Relaxed structures: NiAu8

In NiAu8, every Au atom was replaced by Li, Ag, Cd or Hg. Each began in the structure of NiAu8, and the atoms and the lattice relaxed within its symmetry.

NiLi8 (I4/mmm), relaxed in PBEsol (VASP):
{"group": "I4/mmm", "cell": {"a": 8.555, "c": 4.088}, "sites": [["Li", "8h", 0.1526, 0.1526, 0.5], ["Li", "8i", 0, 0.3143, 0], ["Ni", "2a", 0, 0, 0]]}

NiLi8 (I4/mmm), relaxed in r2SCAN (VASP):
{"group": "I4/mmm", "cell": {"a": 8.571, "c": 4.136}, "sites": [["Li", "8h", 0.1524, 0.1524, 0.5], ["Li", "8i", 0, 0.3154, 0], ["Ni", "2a", 0, 0, 0]]}

NiAg8 (I4/mmm), relaxed in PBEsol (VASP):
{"group": "I4/mmm", "cell": {"a": 8.472, "c": 3.99}, "sites": [["Ag", "8h", 0.1624, 0.1624, 0.5], ["Ag", "8i", 0, 0.3287, 0], ["Ni", "2a", 0, 0, 0]]}

NiAg8 (I4/mmm), relaxed in r2SCAN (VASP):
{"group": "I4/mmm", "cell": {"a": 8.579, "c": 4.039}, "sites": [["Ag", "8h", 0.162, 0.162, 0.5], ["Ag", "8i", 0, 0.3281, 0], ["Ni", "2a", 0, 0, 0]]}

NiCd8 (I4/mmm), relaxed in r2SCAN (VASP):
{"group": "I4/mmm", "cell": {"a": 9.147, "c": 4.254}, "sites": [["Cd", "8h", 0.1584, 0.1584, 0.5], ["Cd", "8i", 0, 0.3243, 0], ["Ni", "2a", 0, 0, 0]]}

NiHg8 (I4/mmm), held on the lattice of NiAu8, relaxed in PBEsol (VASP):
{"group": "I4/mmm", "cell": {"a": 8.576, "c": 3.988}, "sites": [["Hg", "8h", 0.1605, 0.1605, 0.5], ["Hg", "8i", 0, 0.3271, 0], ["Ni", "2a", 0, 0, 0]]}

NiHg8 (I4/mmm), held on the lattice of NiAu8, relaxed in r2SCAN (VASP):
{"group": "I4/mmm", "cell": {"a": 8.679, "c": 4.019}, "sites": [["Hg", "8h", 0.1601, 0.1601, 0.5], ["Hg", "8i", 0, 0.3268, 0], ["Ni", "2a", 0, 0, 0]]}
